Relaxed structures: Sc3SnN2

In Sc3SnN2, one N atom in 12 was replaced by C, O or P. All runs used one cell of 36 atoms, in which the atoms and the lattice relaxed.

Sc3SnN2 (P63/mmc), relaxed in HSEsol:
{"group": "P6_3/mmc", "cell": {"a": 3.227, "c": 19.359}, "sites": [["N", "4f", "1/3", "2/3", 0.5682], ["Sc", "2a", 0, 0, 0], ["Sc", "4f", "1/3", "2/3", 0.1258], ["Sn", "2b", 0, 0, 0.25]]}

C substituting for N in Sc3SnN2 (P63/mmc), 1 in 12, relaxed in r2SCAN:
{"group": "P31m", "cell": {"a": 5.658, "c": 19.621}, "sites": [["C", "1a", 0, 0, 0.5682], ["N", "1a", 0, 0, 0.9328], ["N", "2b", "1/3", "2/3", 0.5675], ["N", "2b", "1/3", "2/3", 0.9329], ["N", "3c", 0, 0.3334, 0.0685], ["N", "3c", 0, 0.334, 0.4299], ["Sc", "1a", 0, 0, 0.1257], ["Sc", "1a", 0, 0, 0.3736], ["Sc", "2b", "1/3", "2/3", 0.1257], ["Sc", "2b", "1/3", "2/3", 0.3733], ["Sc", "3c", 0, 0.3334, 0.8755], ["Sc", "3c", 0, 0.3366, 0.6254], ["Sc", "3c", 0, 0.6666, 0.0006], ["Sc", "3c", 0, 0.6666, 0.4995], ["Sn", "3c", 0, 0.667, 0.2494], ["Sn", "3c", 0, 0.6671, 0.7515]]}

C substituting for N in Sc3SnN2 (P63/mmc), 1 in 12, relaxed in PBEsol:
{"group": "P31m", "cell": {"a": 5.604, "c": 19.557}, "sites": [["C", "1a", 0, 0, 0.5681], ["N", "1a", 0, 0, 0.9329], ["N", "2b", "1/3", "2/3", 0.5674], ["N", "2b", "1/3", "2/3", 0.933], ["N", "3c", 0, 0.3334, 0.0684], ["N", "3c", 0, 0.3339, 0.4302], ["Sc", "1a", 0, 0, 0.125], ["Sc", "1a", 0, 0, 0.3743], ["Sc", "2b", "1/3", "2/3", 0.1251], ["Sc", "2b", "1/3", "2/3", 0.3739], ["Sc", "3c", 0, 0.3334, 0.8763], ["Sc", "3c", 0, 0.3371, 0.6246], ["Sc", "3c", 0, 0.666, 0.4992], ["Sc", "3c", 0, 0.6666, 0.0006], ["Sn", "3c", 0, 0.667, 0.2494], ["Sn", "3c", 0, 0.6672, 0.7514]]}

C substituting for N in Sc3SnN2 (P63/mmc), 1 in 12, relaxed in HSE06:
{"group": "P31m", "cell": {"a": 5.646, "c": 19.57}, "sites": [["C", "1a", 0, 0, 0.5681], ["N", "1a", 0, 0, 0.9327], ["N", "2b", "1/3", "2/3", 0.5676], ["N", "2b", "1/3", "2/3", 0.9329], ["N", "3c", 0, 0.3334, 0.0686], ["N", "3c", 0, 0.3341, 0.4298], ["Sc", "1a", 0, 0, 0.1258], ["Sc", "1a", 0, 0, 0.3735], ["Sc", "2b", "1/3", "2/3", 0.1258], ["Sc", "2b", "1/3", "2/3", 0.3732], ["Sc", "3c", 0, 0.3334, 0.8753], ["Sc", "3c", 0, 0.3363, 0.6256], ["Sc", "3c", 0, 0.6666, 0.0005], ["Sc", "3c", 0, 0.6667, 0.4996], ["Sn", "3c", 0, 0.6671, 0.2494], ["Sn", "3c", 0, 0.6673, 0.7515]]}

C substituting for N in Sc3SnN2 (P63/mmc), 1 in 12, relaxed in HSEsol:
{"group": "P31m", "cell": {"a": 5.602, "c": 19.429}, "sites": [["C", "1a", 0, 0, 0.5682], ["N", "1a", 0, 0, 0.9328], ["N", "2b", "1/3", "2/3", 0.5676], ["N", "2b", "1/3", "2/3", 0.9329], ["N", "3c", 0, 0.3334, 0.0686], ["N", "3c", 0, 0.3341, 0.4299], ["Sc", "1a", 0, 0, 0.1258], ["Sc", "1a", 0, 0, 0.3734], ["Sc", "2b", "1/3", "2/3", 0.1259], ["Sc", "2b", "1/3", "2/3", 0.3731], ["Sc", "3c", 0, 0.3334, 0.8754], ["Sc", "3c", 0, 0.3366, 0.6256], ["Sc", "3c", 0, 0.6664, 0.4995], ["Sc", "3c", 0, 0.6666, 0.0005], ["Sn", "3c", 0, 0.6671, 0.2494], ["Sn", "3c", 0, 0.6673, 0.7515]]}

O substituting for N in Sc3SnN2 (P63/mmc), 1 in 12, relaxed in r2SCAN:
{"group": "P31m", "cell": {"a": 5.645, "c": 19.512}, "sites": [["N", "1a", 0, 0, 0.9314], ["N", "2b", "1/3", "2/3", 0.568], ["N", "2b", "1/3", "2/3", 0.9314], ["N", "3c", 0, 0.3327, 0.4329], ["N", "3c", 0, 0.3333, 0.068], ["O", "1a", 0, 0, 0.5678], ["Sc", "1a", 0, 0, 0.1256], ["Sc", "1a", 0, 0, 0.3749], ["Sc", "2b", "1/3", "2/3", 0.1256], ["Sc", "2b", "1/3", "2/3", 0.3744], ["Sc", "3c", 0, 0.3333, 0.8741], ["Sc", "3c", 0, 0.3371, 0.6265], ["Sc", "3c", 0, 0.6607, 0.4995], ["Sc", "3c", 0, 0.6667, 0.9999], ["Sn", "3c", 0, 0.6667, 0.2503], ["Sn", "3c", 0, 0.6667, 0.7493]]}

O substituting for N in Sc3SnN2 (P63/mmc), 1 in 12, relaxed in PBEsol:
{"group": "P31m", "cell": {"a": 5.594, "c": 19.415}, "sites": [["N", "1a", 0, 0, 0.9314], ["N", "2b", "1/3", "2/3", 0.568], ["N", "2b", "1/3", "2/3", 0.9314], ["N", "3c", 0, 0.3327, 0.433], ["N", "3c", 0, 0.3333, 0.0679], ["O", "1a", 0, 0, 0.5679], ["Sc", "1a", 0, 0, 0.1251], ["Sc", "1a", 0, 0, 0.3753], ["Sc", "2b", "1/3", "2/3", 0.1251], ["Sc", "2b", "1/3", "2/3", 0.3749], ["Sc", "3c", 0, 0.3333, 0.8744], ["Sc", "3c", 0, 0.3366, 0.6261], ["Sc", "3c", 0, 0.6613, 0.4996], ["Sc", "3c", 0, 0.6667, 0.9998], ["Sn", "3c", 0, 0.6665, 0.7493], ["Sn", "3c", 0, 0.6666, 0.2503]]}

O substituting for N in Sc3SnN2 (P63/mmc), 1 in 12, relaxed in HSE06:
{"group": "P31m", "cell": {"a": 5.631, "c": 19.472}, "sites": [["N", "1a", 0, 0, 0.9314], ["N", "2b", "1/3", "2/3", 0.568], ["N", "2b", "1/3", "2/3", 0.9313], ["N", "3c", 0, 0.3326, 0.4328], ["N", "3c", 0, 0.3333, 0.0681], ["O", "1a", 0, 0, 0.5679], ["Sc", "1a", 0, 0, 0.1256], ["Sc", "1a", 0, 0, 0.3749], ["Sc", "2b", "1/3", "2/3", 0.1256], ["Sc", "2b", "1/3", "2/3", 0.3744], ["Sc", "3c", 0, 0.3332, 0.8741], ["Sc", "3c", 0, 0.3373, 0.6265], ["Sc", "3c", 0, 0.6604, 0.4995], ["Sc", "3c", 0, 0.6667, 0.9999], ["Sn", "3c", 0, 0.6666, 0.2502], ["Sn", "3c", 0, 0.6666, 0.7493]]}

O substituting for N in Sc3SnN2 (P63/mmc), 1 in 12, relaxed in HSEsol:
{"group": "P31m", "cell": {"a": 5.587, "c": 19.326}, "sites": [["N", "1a", 0, 0, 0.9314], ["N", "2b", "1/3", "2/3", 0.568], ["N", "2b", "1/3", "2/3", 0.9313], ["N", "3c", 0, 0.3326, 0.4328], ["N", "3c", 0, "1/3", 0.0681], ["O", "1a", 0, 0, 0.5678], ["Sc", "1a", 0, 0, 0.1256], ["Sc", "1a", 0, 0, 0.3749], ["Sc", "2b", "1/3", "2/3", 0.1256], ["Sc", "2b", "1/3", "2/3", 0.3745], ["Sc", "3c", 0, 0.3332, 0.874], ["Sc", "3c", 0, 0.3368, 0.6264], ["Sc", "3c", 0, 0.6611, 0.4996], ["Sc", "3c", 0, 0.6667, 0.9999], ["Sn", "3c", 0, 0.6665, 0.7493], ["Sn", "3c", 0, 0.6666, 0.2503]]}

P substituting for N in Sc3SnN2 (P63/mmc), 1 in 12, relaxed in r2SCAN:
{"group": "P31m", "cell": {"a": 5.715, "c": 19.662}, "sites": [["N", "1a", 0, 0, 0.9335], ["N", "2b", "1/3", "2/3", 0.5668], ["N", "2b", "1/3", "2/3", 0.9336], ["N", "3c", 0, 0.3335, 0.0686], ["N", "3c", 0, 0.3349, 0.4271], ["P", "1a", 0, 0, 0.5706], ["Sc", "1a", 0, 0, 0.1251], ["Sc", "1a", 0, 0, 0.3731], ["Sc", "2b", "1/3", "2/3", 0.1253], ["Sc", "2b", "1/3", "2/3", 0.3703], ["Sc", "3c", 0, 0.3338, 0.8769], ["Sc", "3c", 0, 0.3707, 0.6302], ["Sc", "3c", 0, 0.6465, 0.4961], ["Sc", "3c", 0, 0.6665, 0.001], ["Sn", "3c", 0, 0.6694, 0.2482], ["Sn", "3c", 0, 0.6752, 0.7538]]}

P substituting for N in Sc3SnN2 (P63/mmc), 1 in 12, relaxed in PBEsol:
{"group": "P31m", "cell": {"a": 5.66, "c": 19.577}, "sites": [["N", "1a", 0, 0, 0.9336], ["N", "2b", "1/3", "2/3", 0.5667], ["N", "2b", "1/3", "2/3", 0.9337], ["N", "3c", 0, 0.3335, 0.0685], ["N", "3c", 0, 0.3344, 0.4274], ["P", "1a", 0, 0, 0.5706], ["Sc", "1a", 0, 0, 0.1246], ["Sc", "1a", 0, 0, 0.3734], ["Sc", "2b", "1/3", "2/3", 0.1247], ["Sc", "2b", "1/3", "2/3", 0.3709], ["Sc", "3c", 0, 0.3336, 0.8775], ["Sc", "3c", 0, 0.3714, 0.6296], ["Sc", "3c", 0, 0.6473, 0.4958], ["Sc", "3c", 0, 0.6665, 0.0011], ["Sn", "3c", 0, 0.6688, 0.2482], ["Sn", "3c", 0, 0.6738, 0.7538]]}

P substituting for N in Sc3SnN2 (P63/mmc), 1 in 12, relaxed in HSE06:
{"group": "P31m", "cell": {"a": 5.7, "c": 19.622}, "sites": [["N", "1a", 0, 0, 0.9333], ["N", "2b", "1/3", "2/3", 0.567], ["N", "2b", "1/3", "2/3", 0.9335], ["N", "3c", 0, 0.3335, 0.0686], ["N", "3c", 0, 0.335, 0.4271], ["P", "1a", 0, 0, 0.5704], ["Sc", "1a", 0, 0, 0.1251], ["Sc", "1a", 0, 0, 0.3732], ["Sc", "2b", "1/3", "2/3", 0.1253], ["Sc", "2b", "1/3", "2/3", 0.3704], ["Sc", "3c", 0, 0.3339, 0.8768], ["Sc", "3c", 0, 0.3701, 0.6302], ["Sc", "3c", 0, 0.6461, 0.4963], ["Sc", "3c", 0, 0.6665, 0.001], ["Sn", "3c", 0, 0.6694, 0.2482], ["Sn", "3c", 0, 0.676, 0.7537]]}

P substituting for N in Sc3SnN2 (P63/mmc), 1 in 12, relaxed in HSEsol:
{"group": "P31m", "cell": {"a": 5.656, "c": 19.476}, "sites": [["N", "1a", 0, 0, 0.9334], ["N", "2b", "1/3", "2/3", 0.5669], ["N", "2b", "1/3", "2/3", 0.9336], ["N", "3c", 0, 0.3335, 0.0686], ["N", "3c", 0, 0.3347, 0.4272], ["P", "1a", 0, 0, 0.5706], ["Sc", "1a", 0, 0, 0.1251], ["Sc", "1a", 0, 0, 0.373], ["Sc", "2b", "1/3", "2/3", 0.1253], ["Sc", "2b", "1/3", "2/3", 0.3704], ["Sc", "3c", 0, 0.3339, 0.8768], ["Sc", "3c", 0, 0.3705, 0.6303], ["Sc", "3c", 0, 0.6463, 0.4962], ["Sc", "3c", 0, 0.6665, 0.001], ["Sn", "3c", 0, 0.6693, 0.2482], ["Sn", "3c", 0, 0.676, 0.7537]]}
